Ta3NbPt (Cm)

Ta3NbPt was modelled from Ta4Pt (I4/m) by replacing 25% of the Ta by Nb in an ordered pattern.

r2SCAN: meta-GGA DFT (our DFT code), gave the structure
PBEsol: plane-wave DFT (our DFT code), relaxed for itself
PET-OMat-S: machine-learned potential, relaxed for itself
LDA: plane-wave DFT (VASP), at the r2SCAN geometry

Computing times, on virtual CPUs of a shared AMD EPYC server
Method | k-points | One run
r2SCAN (our DFT code) | 12×12×12 | 2.9 min on 2 CPUs
PBEsol (our DFT code) | 12×12×12 | 3.7 min on 1 CPU
LDA (VASP) | 12×12×12 | not given
PET-OMat-S | n/a | under 1 s on 1 CPU
One run is the wall time to compute the 5-atom cell from scratch, at fixed geometry with those k-points, plus any analysis of its bands, orbitals and charges, which differs between methods.

The density of states is a broadened average over interpolated bands, and can be 20% or more from the value at the Fermi level itself.

The crystal is monoclinic (Cm). Its primitive cell in POSCAR format:
Ta3NbPt
1.0
-3.5576 3.5889 1.703
3.5576 -3.5889 1.703
3.5538 3.5852 -1.703
Nb Ta Pt
1 3 1
Direct
0.1967 0.3979 0.5946
0.8001 0.6032 0.4033
0.6033 0.1969 0.8001
0.3988 0.8031 0.2019
0.0011 0.999 0.0001

Property | r2SCAN | PBEsol | PET-OMat-S | LDA
Formation energy (eV/atom) | −0.301 | −0.275 | −0.265 | n/a
Volume per atom (Å³) | 17.38 | 17.04 | 17.65 | n/a
Bulk modulus (GPa) | n/a | 225 | 202 | n/a
Density of states within 0.4 eV of E_F (states/eV per atom) | 0.74 | 0.78 | n/a | 0.80
Shear modulus (GPa) | n/a | 81 | 66 | n/a
Debye temperature from elasticity (K) | n/a | 291 | 264 | n/a

It has no band gap in r2SCAN.

At 0 K, r2SCAN finds no imaginary vibration at the zone centre, though PET-OMat-S finds a vibration that is very soft or unstable.